Relaxed structures: MgRu4FeGa2

In MgRu4FeGa2, one Ga atom in 8 (14-fold site) was replaced by Al, Si or Ge. All runs used one cell of 32 atoms, in which the atoms and the lattice relaxed.

MgRu4FeGa2 (P4/mmm), spin-polarized, not the ground state, relaxed in r2SCAN:
{"group": "P4/mmm", "cell": {"a": 4.222, "c": 6.077}, "sites": [["Fe", "1d", 0.5, 0.5, 0.5], ["Ga", "1b", 0, 0, 0.5], ["Ga", "1c", 0.5, 0.5, 0], ["Mg", "1a", 0, 0, 0], ["Ru", "4i", 0, 0.5, 0.2622]]}

Al substituting for Ga (14-fold site) in MgRu4FeGa2 (P4/mmm), 1 in 8, spin-polarized, not the ground state, relaxed in PBEsol:
{"group": "I4/mmm", "cell": {"a": 8.405, "c": 12.09}, "sites": [["Al", "2b", 0, 0, 0.5], ["Fe", "4d", 0, 0.5, 0.25], ["Fe", "4e", 0, 0, 0.2508], ["Ga", "2a", 0, 0, 0], ["Ga", "4c", 0, 0.5, 0], ["Ga", "8f", 0.25, 0.25, 0.25], ["Mg", "8h", 0.25, 0.25, 0], ["Ru", "16n", 0, 0.25, 0.1317], ["Ru", "16n", 0, 0.25, 0.3687]]}

Si substituting for Ga (14-fold site) in MgRu4FeGa2 (P4/mmm), 1 in 8, spin-polarized, not the ground state, relaxed in PBEsol:
{"group": "I4/mmm", "cell": {"a": 8.398, "c": 12.029}, "sites": [["Fe", "4d", 0, 0.5, 0.25], ["Fe", "4e", 0, 0, 0.2487], ["Ga", "2a", 0, 0, 0], ["Ga", "4c", 0, 0.5, 0], ["Ga", "8f", 0.25, 0.25, 0.25], ["Mg", "8h", 0.2481, 0.2481, 0], ["Ru", "16n", 0, 0.2445, 0.3716], ["Ru", "16n", 0, 0.2516, 0.1323], ["Si", "2b", 0, 0, 0.5]]}

Si substituting for Ga (14-fold site) in MgRu4FeGa2 (P4/mmm), 1 in 8, spin-polarized, not the ground state, relaxed in r2SCAN:
{"group": "I4/mmm", "cell": {"a": 8.441, "c": 12.076}, "sites": [["Fe", "4d", 0, 0.5, 0.25], ["Fe", "4e", 0, 0, 0.2511], ["Ga", "2b", 0, 0, 0.5], ["Ga", "4c", 0, 0.5, 0], ["Ga", "8f", 0.25, 0.25, 0.25], ["Mg", "8h", 0.2482, 0.2482, 0.5], ["Ru", "16n", 0, 0.2443, 0.1279], ["Ru", "16n", 0, 0.2514, 0.3684], ["Si", "2a", 0, 0, 0]]}

Ge substituting for Ga (14-fold site) in MgRu4FeGa2 (P4/mmm), 1 in 8, spin-polarized, not the ground state, relaxed in PBEsol:
{"group": "I4/mmm", "cell": {"a": 8.403, "c": 12.084}, "sites": [["Fe", "4d", 0, 0.5, 0.25], ["Fe", "4e", 0, 0, 0.2481], ["Ga", "2a", 0, 0, 0], ["Ga", "4c", 0, 0.5, 0], ["Ga", "8f", 0.25, 0.25, 0.25], ["Ge", "2b", 0, 0, 0.5], ["Mg", "8h", 0.2485, 0.2485, 0], ["Ru", "16n", 0, 0.2478, 0.3697], ["Ru", "16n", 0, 0.2509, 0.132]]}

Ge substituting for Ga (14-fold site) in MgRu4FeGa2 (P4/mmm), 1 in 8, spin-polarized, not the ground state, relaxed in r2SCAN:
{"group": "I4/mmm", "cell": {"a": 8.447, "c": 12.132}, "sites": [["Fe", "4d", 0, 0.5, 0.25], ["Fe", "4e", 0, 0, 0.2484], ["Ga", "2a", 0, 0, 0], ["Ga", "4c", 0, 0.5, 0], ["Ga", "8f", 0.25, 0.25, 0.25], ["Ge", "2b", 0, 0, 0.5], ["Mg", "8h", 0.2486, 0.2486, 0], ["Ru", "16n", 0, 0.2478, 0.3702], ["Ru", "16n", 0, 0.2508, 0.1314]]}
